Relaxed structures: HfSSe

A uniaxial stress strained HfSSe along [0001]. Positive strain is tensile. The atoms and the rest of the lattice relaxed, so that the only stress is the imposed one.

HfSSe (P3m1), -1.5% uniaxial strain along [0001], relaxed in PBE+D3(BJ) (VASP):
{"group": "P3m1", "cell": {"a": 3.66, "c": 5.836}, "sites": [["Hf", "1b", "1/3", "2/3", 0.9869], ["S", "1a", 0, 0, 0.7475], ["Se", "1c", "2/3", "1/3", 0.2656]]}

HfSSe (P3m1), -3% uniaxial strain along [0001], relaxed in PBE+D3(BJ) (VASP):
{"group": "P3m1", "cell": {"a": 3.664, "c": 5.747}, "sites": [["Hf", "1b", "1/3", "2/3", 0.9867], ["S", "1a", 0, 0, 0.7447], ["Se", "1c", "2/3", "1/3", 0.2685]]}

HfSSe (P3m1), -4.5% uniaxial strain along [0001], relaxed in PBE+D3(BJ) (VASP):
{"group": "P3m1", "cell": {"a": 3.671, "c": 5.658}, "sites": [["Hf", "1b", "1/3", "2/3", 0.9865], ["S", "1a", 0, 0, 0.7422], ["Se", "1c", "2/3", "1/3", 0.2713]]}

HfSSe (P3m1), -4.5% uniaxial strain along [0001], other dimensions held, relaxed in PBE+D3(BJ) (VASP):
{"group": "P3m1", "cell": {"a": 3.656, "c": 5.658}, "sites": [["Hf", "1b", "1/3", "2/3", 0.9866], ["S", "1a", 0, 0, 0.7411], ["Se", "1c", "2/3", "1/3", 0.2723]]}
